Relaxed structures from a DFT study of Sb on As's site in AlAs (F-43m); neutral

They can include metastable forms, forms that only their symmetry keeps from distorting, and reference structures, such as a clean host or a free molecule. Many lattices were held, and may come from another functional.

A supercell with the defect (32 Al, 31 As and 1 Sb atoms), relaxed in r2SCAN:
64
Lattice="0 11.3537 0 -11.3537 0 0 0 0 11.3537" pbc="T T T"
Al -5.672 0 -0.001
Al -2.843 2.839 -0.001
Al 0 5.682 -0.001
Al -8.515 8.511 -0.001
Sb -9.935 1.419 1.42
As -4.258 1.419 1.42
As -7.069 4.285 1.423
As -1.447 4.285 1.417
As -9.935 7.096 1.42
As -4.258 7.096 1.42
As -7.069 9.907 1.417
As -1.447 9.907 1.423
Al -2.843 0 2.838
Al -5.672 2.839 2.838
Al -8.515 5.682 2.838
Al -2.851 5.69 2.84
Al -5.663 8.503 2.84
Al 0 8.511 2.838
Al -0.083 2.922 2.921
Al -8.432 11.271 2.921
As -7.069 1.422 4.286
As -1.447 1.416 4.286
As -9.932 4.285 4.286
As -4.258 4.259 4.26
As -7.094 7.095 4.26
As -1.422 7.096 4.26
As -9.938 9.907 4.286
As -4.258 9.932 4.26
Al 0 0 5.681
Al -8.515 2.839 5.681
Al -2.851 2.841 5.689
Al -5.676 5.677 5.677
Al -0.002 5.69 5.689
Al -8.513 8.503 5.689
Al -2.838 8.516 5.677
Al -5.663 11.352 5.689
As -9.935 1.419 7.097
As -4.258 1.419 7.097
As -7.094 4.259 7.096
As -1.422 4.259 7.097
As -9.935 7.096 7.097
As -4.258 7.096 7.097
As -7.094 9.932 7.097
As -1.422 9.932 7.096
Al -8.515 0 8.51
Al -5.663 2.841 8.502
Al 0 2.839 8.51
Al -8.513 5.69 8.502
Al -2.838 5.677 8.515
Al -5.676 8.516 8.515
Al -0.002 8.503 8.502
Al -2.851 11.352 8.502
As -7.069 1.416 9.907
As -1.447 1.422 9.907
As -9.938 4.285 9.907
As -4.258 4.259 9.933
As -7.094 7.096 9.933
As -1.422 7.095 9.933
As -9.932 9.907 9.907
As -4.258 9.932 9.933
Al -8.432 2.922 11.27
Al -0.083 11.271 11.27
Al -5.663 5.69 11.351
Al -2.851 8.503 11.351

A supercell with the defect (108 Al, 107 As and 1 Sb atoms), relaxed in r2SCAN:
216
Lattice="0 17.0306 0 -17.0306 0 0 0 0 17.0306" pbc="T T T"
Al -11.347 0.001 0
Al -2.844 2.838 0.001
Al -5.679 5.679 -0.001
Al 0.001 5.683 0
Al -2.84 8.518 -0.001
Al -11.352 11.351 -0.001
Al -14.193 14.186 0.001
Al -8.513 14.19 -0.002
Sb -15.612 1.419 1.419
As -9.931 1.419 1.419
As -4.262 1.419 1.419
As -12.741 4.29 1.421
As -7.096 4.259 1.419
As -1.452 4.29 1.418
As -15.612 7.1 1.419
As -9.921 7.109 1.422
As -4.271 7.109 1.417
As -12.772 9.934 1.419
As -7.096 9.934 1.419
As -1.421 9.934 1.419
As -15.611 12.769 1.419
As -9.921 12.759 1.417
As -4.271 12.76 1.422
As -12.741 15.579 1.418
As -7.096 15.61 1.419
As -1.451 15.579 1.421
Al -2.845 0.001 2.838
Al -11.348 2.838 2.838
Al -5.678 2.841 2.84
Al -14.193 5.683 2.838
Al -8.513 5.679 2.84
Al -2.86 5.699 2.841
Al -11.352 8.518 2.84
Al -5.682 8.521 2.841
Al -0.002 8.517 2.84
Al -8.51 11.348 2.841
Al -14.19 11.352 2.84
Al -2.84 11.351 2.84
Al -11.332 14.17 2.84
Al -5.679 14.19 2.84
Al 0.001 14.186 2.838
Al -8.514 17.029 2.84
Al -0.086 2.925 2.924
Al -14.106 16.945 2.924
As -12.741 1.421 4.29
As -7.096 1.419 4.259
As -1.451 1.418 4.29
As -15.61 4.29 4.29
As -9.932 4.259 4.259
As -4.262 4.261 4.262
As -12.772 7.098 4.259
As -7.097 7.098 4.26
As -1.423 7.1 4.262
As -15.611 9.934 4.259
As -9.933 9.934 4.26
As -4.26 9.935 4.26
As -12.77 12.769 4.261
As -7.096 12.771 4.26
As -1.42 12.77 4.259
As -15.613 15.579 4.29
As -9.93 15.608 4.261
As -4.26 15.61 4.259
Al -5.679 -0.001 5.679
Al 0.001 0.001 5.683
Al -14.193 2.838 5.683
Al -8.513 2.84 5.679
Al -2.86 2.841 5.698
Al -11.353 5.677 5.677
Al -5.679 5.68 5.68
Al -0.002 5.699 5.699
Al -14.191 8.518 5.679
Al -8.515 8.515 5.679
Al -2.841 8.518 5.68
Al -11.351 11.351 5.679
Al -5.677 11.354 5.679
Al -0.001 11.351 5.679
Al -14.19 14.171 5.698
Al -8.513 14.19 5.679
Al -2.839 14.192 5.677
Al -11.332 17.029 5.699
As -15.611 1.419 7.1
As -9.921 1.422 7.11
As -4.271 1.416 7.109
As -12.772 4.259 7.099
As -7.097 4.26 7.098
As -1.423 4.261 7.1
As -15.609 7.109 7.11
As -9.934 7.096 7.096
As -4.259 7.097 7.098
As -12.771 9.934 7.098
As -7.096 9.934 7.097
As -1.422 9.935 7.098
As -15.614 12.76 7.109
As -9.933 12.772 7.097
As -4.258 12.773 7.096
As -12.77 15.608 7.1
As -7.096 15.609 7.098
As -1.42 15.61 7.099
Al -2.84 -0.001 8.517
Al -11.352 2.84 8.518
Al -5.682 2.841 8.521
Al -0.002 2.84 8.517
Al -14.191 5.679 8.518
Al -8.515 5.679 8.515
Al -2.841 5.68 8.518
Al -11.352 8.515 8.515
Al -5.678 8.516 8.516
Al -0.002 8.521 8.521
Al -14.19 11.348 8.521
Al -8.515 11.353 8.516
Al -2.84 11.354 8.515
Al -11.351 14.19 8.518
Al -5.677 14.19 8.515
Al -0.001 14.19 8.517
Al -14.19 17.029 8.517
Al -8.51 17.028 8.521
As -12.772 1.419 9.935
As -7.096 1.419 9.935
As -1.421 1.419 9.935
As -15.612 4.259 9.935
As -9.933 4.26 9.934
As -4.26 4.26 9.935
As -12.771 7.098 9.934
As -7.096 7.097 9.935
As -1.422 7.098 9.935
As -15.611 9.934 9.935
As -9.934 9.934 9.935
As -4.259 9.934 9.935
As -12.771 12.771 9.935
As -7.096 12.772 9.935
As -1.422 12.771 9.934
As -15.612 15.61 9.935
As -9.933 15.609 9.935
As -4.26 15.609 9.934
Al -8.51 2.841 11.348
Al -14.19 8.521 11.348
Al -0.002 11.348 11.348
Al -5.682 17.028 11.348
Al -11.352 -0.001 11.351
Al -14.19 2.841 11.352
Al -2.84 2.84 11.351
Al -11.351 5.68 11.351
Al -5.677 5.679 11.354
Al -0.001 5.679 11.351
Al -8.514 8.516 11.353
Al -2.84 8.515 11.354
Al -11.352 11.354 11.354
Al -5.677 11.353 11.353
Al -14.191 14.19 11.351
Al -8.515 14.19 11.354
Al -2.841 14.189 11.351
Al -0.002 17.029 11.352
As -15.612 1.419 12.769
As -9.921 1.416 12.76
As -4.271 1.422 12.76
As -12.769 4.261 12.769
As -7.096 4.26 12.771
As -1.421 4.259 12.771
As -15.614 7.109 12.76
As -9.933 7.097 12.772
As -4.258 7.096 12.773
As -12.771 9.935 12.771
As -7.096 9.934 12.772
As -1.422 9.934 12.771
As -15.609 12.759 12.76
As -9.934 12.772 12.773
As -4.259 12.772 12.772
As -12.772 15.61 12.771
As -7.097 15.609 12.771
As -1.423 15.608 12.769
Al -14.193 0.001 14.186
Al -8.513 -0.001 14.19
Al -11.332 2.841 14.17
Al -5.679 2.84 14.19
Al 0.001 2.838 14.186
Al -14.19 5.699 14.17
Al -8.513 5.68 14.189
Al -2.839 5.677 14.192
Al -11.351 8.518 14.189
Al -5.677 8.515 14.19
Al -0.001 8.518 14.19
Al -14.191 11.351 14.19
Al -8.515 11.354 14.19
Al -2.841 11.351 14.189
Al -11.353 14.191 14.192
Al -5.679 14.19 14.189
Al -0.002 14.17 14.17
Al -2.86 17.029 14.17
As -12.741 1.418 15.579
As -7.096 1.419 15.61
As -1.452 1.421 15.579
As -15.613 4.29 15.579
As -9.93 4.261 15.608
As -4.26 4.259 15.61
As -12.769 7.1 15.608
As -7.096 7.098 15.609
As -1.421 7.098 15.61
As -15.612 9.934 15.61
As -9.933 9.935 15.609
As -4.26 9.934 15.609
As -12.772 12.77 15.61
As -7.096 12.771 15.609
As -1.423 12.769 15.608
As -15.61 15.579 15.579
As -9.932 15.61 15.61
As -4.262 15.608 15.608
Al -14.106 2.925 16.944
Al -0.086 16.945 16.944
Al -8.514 2.841 17.028
Al -11.332 5.699 17.028
Al -14.19 8.517 17.028
Al -8.51 8.521 17.028
Al -5.682 11.348 17.028
Al -0.002 11.352 17.028
Al -2.86 14.171 17.028
Al -5.678 17.029 17.029

A supercell with the defect (32 Al, 31 As and 1 Sb atoms), relaxed in HSE06 with r2SCAN's correction to the forces for the k-mesh:
64
Lattice="0 11.3524 0 -11.3524 0 0 0 0 11.3524" pbc="T T T"
Al -5.672 0 -0.001
Al -2.842 2.839 -0.001
Al 0 5.681 -0.001
Al -8.514 8.511 -0.001
Sb -9.934 1.418 1.419
As -4.258 1.419 1.42
As -7.07 4.283 1.422
As -1.446 4.283 1.417
As -9.934 7.095 1.42
As -4.258 7.095 1.42
As -7.07 9.907 1.417
As -1.446 9.907 1.422
Al -2.842 0 2.838
Al -5.672 2.839 2.838
Al -8.514 5.681 2.838
Al -2.85 5.689 2.84
Al -5.663 8.502 2.84
Al 0 8.511 2.838
Al -0.078 2.917 2.916
Al -8.435 11.274 2.916
As -7.07 1.421 4.284
As -1.446 1.416 4.284
As -9.931 4.283 4.284
As -4.258 4.259 4.26
As -7.094 7.094 4.26
As -1.421 7.095 4.26
As -9.936 9.907 4.284
As -4.257 9.931 4.26
Al 0 0 5.68
Al -8.514 2.839 5.68
Al -2.85 2.841 5.688
Al -5.676 5.677 5.676
Al -0.002 5.689 5.688
Al -8.512 8.502 5.688
Al -2.838 8.515 5.676
Al -5.663 11.351 5.688
As -9.934 1.419 7.096
As -4.258 1.419 7.096
As -7.094 4.259 7.095
As -1.421 4.259 7.096
As -9.934 7.095 7.096
As -4.258 7.095 7.096
As -7.094 9.931 7.096
As -1.421 9.931 7.095
Al -8.514 0 8.51
Al -5.663 2.841 8.501
Al 0 2.839 8.51
Al -8.512 5.689 8.502
Al -2.838 5.677 8.514
Al -5.676 8.515 8.514
Al -0.002 8.502 8.501
Al -2.85 11.351 8.501
As -7.07 1.416 9.908
As -1.446 1.421 9.908
As -9.937 4.283 9.908
As -4.257 4.259 9.932
As -7.094 7.095 9.932
As -1.421 7.094 9.932
As -9.931 9.907 9.908
As -4.258 9.931 9.932
Al -8.435 2.917 11.273
Al -5.663 5.689 11.35
Al -2.85 8.502 11.35
Al -0.078 11.274 11.273

A supercell with the defect (32 Al, 31 As and 1 Sb atoms), relaxed in PBEsol with r2SCAN's correction to the forces for the k-mesh:
64
Lattice="0 11.3638 0 -11.3638 0 0 0 0 11.3638" pbc="T T T"
Al -5.677 0 -0.001
Al -2.845 2.841 -0.001
Al 0 5.687 -0.001
Al -8.522 8.519 0
Sb -9.944 1.42 1.421
As -4.262 1.42 1.421
As -7.076 4.288 1.424
As -1.448 4.288 1.417
As -9.944 7.102 1.421
As -4.262 7.102 1.421
As -7.075 9.915 1.417
As -1.448 9.916 1.425
Al -2.845 0 2.84
Al -5.677 2.841 2.841
Al -8.522 5.687 2.841
Al -2.854 5.695 2.843
Al -5.668 8.51 2.843
Al 0 8.519 2.84
Al -0.082 2.924 2.923
Al -8.44 11.281 2.923
As -7.075 1.423 4.289
As -1.448 1.416 4.289
As -9.94 4.288 4.289
As -4.262 4.263 4.264
As -7.101 7.101 4.264
As -1.423 7.102 4.264
As -9.948 9.916 4.289
As -4.261 9.941 4.264
Al 0 0 5.686
Al -8.522 2.841 5.686
Al -2.853 2.844 5.694
Al -5.681 5.682 5.682
Al -0.002 5.695 5.694
Al -8.52 8.51 5.694
Al -2.841 8.523 5.681
Al -5.668 11.362 5.694
As -9.944 1.42 7.103
As -4.262 1.42 7.103
As -7.101 4.263 7.102
As -1.423 4.263 7.103
As -9.944 7.102 7.103
As -4.262 7.102 7.103
As -7.101 9.941 7.103
As -1.423 9.941 7.102
Al -8.522 0 8.518
Al -5.669 2.844 8.509
Al 0 2.841 8.518
Al -8.52 5.695 8.51
Al -2.841 5.682 8.522
Al -5.681 8.523 8.522
Al -0.002 8.51 8.509
Al -2.854 11.362 8.509
As -7.075 1.417 9.916
As -1.448 1.424 9.916
As -9.947 4.288 9.916
As -4.262 4.263 9.942
As -7.101 7.102 9.942
As -1.423 7.102 9.942
As -9.94 9.915 9.916
As -4.262 9.941 9.942
Al -8.44 2.924 11.28
Al -0.082 11.281 11.281
Al -5.669 5.695 11.361
Al -2.854 8.51 11.361
